Relaxed structures: LaPtI

In LaPtI, a fraction x of the I atoms was replaced by Br. Every composition used one cell of 12 atoms with 4 of these sites, and the atoms and the lattice relaxed.

LaPtI (P-3m1), relaxed in r2SCAN+D3(BJ) (our DFT code):
{"group": "P-3m1", "cell": {"a": 4.389, "c": 11.663}, "sites": [["I", "2d", "1/3", "2/3", 0.3551], ["La", "2c", 0, 0, 0.1705], ["Pt", "2d", "1/3", "2/3", 0.9605]]}

LaPtI (started in P-3m1), relaxed in vdW-DF3-opt1 (Quantum ESPRESSO):
{"group": "C2/m", "cell": {"a": 7.599, "b": 4.388, "c": 11.499, "beta": 90.0}, "sites": [["I", "4i", 0.1666, 0.5, 0.3574], ["La", "4i", 0, 0, 0.8287], ["Pt", "4i", 0.1667, 0.5, 0.9608]]}

LaPtI (P-3m1), relaxed in r2SCAN+D3(BJ)-ATM (our DFT code):
{"group": "P-3m1", "cell": {"a": 4.398, "c": 11.722}, "sites": [["I", "2d", "1/3", "2/3", 0.353], ["La", "2c", 0, 0, 0.1692], ["Pt", "2d", "1/3", "2/3", 0.9612]]}

La4Pt4I3Br (Cm), relaxed in rVV10 (our DFT code):
{"group": "Cm", "cell": {"a": 24.342, "b": 4.421, "c": 7.651, "beta": 108.19}, "sites": [["Br", "2a", 0.1728, 0.5, 0.004], ["I", "2a", 0.1836, 0, 0.5174], ["I", "2a", 0.3167, 0, 0.9881], ["I", "2a", 0.318, 0.5, 0.4819], ["La", "2a", 0.0901, 0.5, 0.5925], ["La", "2a", 0.0914, 0, 0.0879], ["La", "2a", 0.411, 0.5, 0.9122], ["La", "2a", 0.4123, 0, 0.412], ["Pt", "2a", 0.0236, 0, 0.6907], ["Pt", "2a", 0.0253, 0.5, 0.1913], ["Pt", "2a", 0.477, 0, 0.8124], ["Pt", "2a", 0.4782, 0.5, 0.3096]]}

La2Pt2IBr (C2/m), relaxed in rVV10 (our DFT code):
{"group": "C2/m", "cell": {"a": 23.817, "b": 4.411, "c": 7.607, "beta": 106.83}, "sites": [["Br", "4i", 0.0759, 0, 0.7561], ["I", "4i", 0.0626, 0.5, 0.2472], ["La", "4i", 0.1583, 0, 0.1644], ["La", "4i", 0.1583, 0.5, 0.6682], ["Pt", "4i", 0.2254, 0, 0.5592], ["Pt", "4i", 0.2261, 0.5, 0.0628]]}

La2Pt2IBr (C2/m), relaxed in vdW-DF3-opt1 (Quantum ESPRESSO):
{"group": "C2/m", "cell": {"a": 23.452, "b": 4.363, "c": 7.523, "beta": 106.82}, "sites": [["Br", "4i", 0.0783, 0.5, 0.2596], ["I", "4i", 0.0648, 0, 0.7494], ["La", "4i", 0.1607, 0, 0.1708], ["La", "4i", 0.1608, 0.5, 0.6671], ["Pt", "4i", 0.2284, 0.5, 0.0621], ["Pt", "4i", 0.2291, 0, 0.5656]]}

La2Pt2IBr (C2/m), relaxed in r2SCAN+D3(BJ)-ATM (our DFT code):
{"group": "C2/m", "cell": {"a": 23.835, "b": 4.37, "c": 7.537, "beta": 106.38}, "sites": [["Br", "4i", 0.0804, 0.5, 0.2637], ["I", "4i", 0.0667, 0, 0.7527], ["La", "4i", 0.1616, 0, 0.1725], ["La", "4i", 0.1618, 0.5, 0.6691], ["Pt", "4i", 0.2287, 0.5, 0.0629], ["Pt", "4i", 0.2291, 0, 0.5656]]}

La2Pt2IBr (C2/m), relaxed in rev-vdW-DF2 (CP2K):
{"group": "C2/m", "cell": {"a": 23.718, "b": 4.406, "c": 7.593, "beta": 106.74}, "sites": [["Br", "4i", 0.0787, 0, 0.7601], ["I", "4i", 0.0655, 0.5, 0.2504], ["La", "4i", 0.1611, 0.5, 0.6709], ["La", "4i", 0.1612, 0, 0.168], ["Pt", "4i", 0.23, 0, 0.5641], ["Pt", "4i", 0.2303, 0.5, 0.0661]]}

La4Pt4IBr3 (Cm), relaxed in rVV10 (our DFT code):
{"group": "Cm", "cell": {"a": 23.567, "b": 4.389, "c": 7.595, "beta": 108.68}, "sites": [["Br", "2a", 0.1789, 0, 0.5161], ["Br", "2a", 0.1804, 0.5, 0.008], ["Br", "2a", 0.3214, 0, 0.9903], ["I", "2a", 0.3101, 0.5, 0.476], ["La", "2a", 0.0947, 0.5, 0.595], ["La", "2a", 0.0963, 0, 0.095], ["La", "2a", 0.4063, 0.5, 0.9097], ["La", "2a", 0.4078, 0, 0.4055], ["Pt", "2a", 0.0255, 0, 0.6945], ["Pt", "2a", 0.0269, 0.5, 0.191], ["Pt", "2a", 0.4749, 0, 0.809], ["Pt", "2a", 0.4769, 0.5, 0.3097]]}

LaPtBr (P-3m1), relaxed in r2SCAN+D3(BJ) (our DFT code):
{"group": "P-3m1", "cell": {"a": 4.322, "c": 10.867}, "sites": [["Br", "2d", "1/3", "2/3", 0.3612], ["La", "2c", 0, 0, 0.1889], ["Pt", "2d", "1/3", "2/3", 0.9534]]}

LaPtBr (P-3m1), relaxed in rVV10 (our DFT code):
{"group": "P-3m1", "cell": {"a": 4.372, "c": 10.899}, "sites": [["Br", "2d", "1/3", "2/3", 0.3675], ["La", "2c", 0, 0, 0.1944], ["Pt", "2d", "1/3", "2/3", 0.9478]]}

LaPtBr (started in P-3m1), relaxed in vdW-DF3-opt1 (Quantum ESPRESSO):
{"group": "C2/m", "cell": {"a": 7.49, "b": 4.324, "c": 10.744, "beta": 90.01}, "sites": [["Br", "4i", 0.1666, 0.5, 0.6378], ["La", "4i", 0, 0, 0.8107], ["Pt", "4i", 0.1667, 0.5, 0.0462]]}

LaPtBr (P-3m1), relaxed in r2SCAN+D3(BJ)-ATM (our DFT code):
{"group": "P-3m1", "cell": {"a": 4.329, "c": 10.934}, "sites": [["Br", "2d", "1/3", "2/3", 0.3589], ["La", "2c", 0, 0, 0.1875], ["Pt", "2d", "1/3", "2/3", 0.954]]}

LaPtBr (started in P-3m1), relaxed in rev-vdW-DF2 (CP2K):
{"group": "C2/m", "cell": {"a": 7.567, "b": 4.367, "c": 10.812, "beta": 90.01}, "sites": [["Br", "4i", 0.1668, 0.5, 0.3629], ["La", "4i", 0.0001, 0, 0.189], ["Pt", "4i", 0.1666, 0.5, 0.9565]]}
